Relaxed structures: CoAl

In CoAl, every Co atom was replaced by Ni or Pt. Each began in the structure of CoAl, and the atoms and the lattice relaxed within its symmetry.

PtAl (Pm-3m), held on the lattice of CoAl, relaxed in PBEsol (GPAW):
{"group": "Pm-3m", "cell": {"a": 2.83}, "sites": [["Al", "1a", 0, 0, 0], ["Pt", "1b", 0.5, 0.5, 0.5]]}
